Magnetic moments of Co5AlSi2 (Pbam)

The starting structure is that of Pt5Al3 (Pbam), with Pt replaced by Co, and the Al on one of its sites replaced by Si.

VASP relaxed the atoms and the lattice in PBE, with PBE PAW potentials (Al, Si, Co), a 520 eV cutoff, Gaussian smearing of 0.1 eV and 6×3×7 k-points along the computed cell's own vectors. The spins are collinear and spin–orbit coupling is left out, so no moment has an orbital part. An atom's moment is the part within a sphere round it, so the atoms' moments needn't add up to the cell's. In a test, such moments on V to Ni lay typically 0.2 to 0.4 μB from measured ordered moments. In a test, a search of spin orders like the one below ended with antiparallel spins for three in four known antiferromagnets, and with parallel ones for seven in eight ferromagnets.

Computing times, on virtual CPUs of a shared Intel Xeon server
Method | k-points | Work | Runs | Total CPU time
PBE (VASP) | 6×3×7 | 1 cell of 16 atoms, relaxed | 5 | 71 min
A total includes any relaxation, mostly from another method's geometry, and further runs for band edges, spin states, other properties or references, whose cells and meshes can differ.

The PBE formation energy is against the pure elements, each relaxed by the same method, and has no fitted corrections. In a test on known compounds, such values lay typically 0.05 eV per atom from measured enthalpies, and over 0.18 in one case of ten. It doesn't show whether the crystal is stable against other compounds.

The crystal is orthorhombic, Pbam (No. 55), with a = 4.849 Å, b = 9.457 Å, c = 3.789 Å. These and the sites are of the conventional cell, and the computed one has 16 atoms.

Element | Site | Position | Spin moment in PBE (μB)
Al | 2a | 0, 0, 0 | −0.01
Si | 4h | 0.3381, 0.1364, 1/2 | −0.02
Co | 4h | 0.3165, 0.3860, 1/2 | 0.14
Co | 4g | 0.1249, 0.2400, 0 | 0.60
Co | 2c | 0, 1/2, 0 | 0.55

Net spin moment of the 16-atom cell: PBE gives 3.76 μB
Formation energy: PBE gives −0.413 eV/atom
Volume: PBE gives 10.86 Å³ per atom

In PBE the state given has parallel spins, and no gap or one of under 0.1 eV. Its spins started with sizes of 2.5 μB on Co. The crystal was first relaxed from a start with parallel spins, and two other patterns of signs were then tried at that geometry. The first state is the one given. The nearest other had antiparallel spins that cancel, and lay 16 meV per atom of Co above it. An order that wasn't tried may lie lower. The relaxation kept the symmetry of the atoms and their starting spins. Any distortions of under 0.02 Å were then averaged out.